Computed properties of SmIn2O4Cl (P4/mmm)

SmIn2O4Cl was modelled from SmBi2O4Cl (P4/mmm) by replacing Bi by In.

We optimised the atoms and lattice with plane-wave PBEsol, keeping the symmetry. For comparison we relaxed it with the hybrid HSE06, the machine-learned potential SevenNet-l3i5 and r2SCAN.

Computing times, on virtual CPUs of a shared AMD EPYC server
Method | k-points | One run
PBEsol | 9×9×4 | 82 s on 1 CPU
r2SCAN | 9×9×4 | 1.8 min on 1 CPU
HSE06 | 7×7×3 | 2.2 min on 6 CPUs
SevenNet-l3i5 | n/a | under 1 s on 1 CPU
One run is the wall time to compute the 8-atom cell from scratch, at fixed geometry with those k-points, plus any analysis of its bands, orbitals and charges, which differs between methods.

A machine-learned potential finds that this structure, once disturbed, distorts and gains at least 155 meV per atom. PBEsol: Without U the 4f levels lie too near the Fermi level. HSE06: An open 4f shell can settle in one of several states, which need not be the lowest. r2SCAN: Without U the 4f levels lie too near the Fermi level. HSE06 tends to make a metal's bands too wide and its moments too large, so a GGA is often nearer to measurement. The density of states is a broadened average over interpolated bands, and can be 20% or more from the value at the Fermi level itself. Bulk SmIn2O4Cl was computed with parallel spins. At its relaxed geometry under PBEsol, the lower of two antiparallel starts ends within 15 meV per magnetic atom, so the true order is left open.

The crystal is tetragonal (P4/mmm). Its primitive cell in extended XYZ format, in Å:
8
Lattice="3.8546 0 0 0 3.8546 0 0 0 8.3268" pbc="T T T"
O 0 1.927 1.402
O 0 1.927 6.925
O 1.927 0 1.402
O 1.927 0 6.925
Cl 0 0 4.163
Sm 0 0 0
In 1.927 1.927 2.279
In 1.927 1.927 6.048

Formation energy (eV/atom): PBEsol gives −1.793, SevenNet-l3i5 gives −1.869, r2SCAN gives −1.989
Spin moment per atom (μB): PBEsol gives 0.59, HSE06 gives 0.62, r2SCAN gives 0.61
Volume per atom (Å³): PBEsol gives 15.47, HSE06 gives 16.57, SevenNet-l3i5 gives 16.81, r2SCAN gives 16.16
Density of states at E_F (states/eV per atom): PBEsol gives 0.59, HSE06 gives 0.28, r2SCAN gives 0.56

It has no band gap in PBEsol, and the states at the Fermi level are mainly Sm f. It has none in HSE06 either.

At 0 K, SevenNet-l3i5 finds it unstable against strain.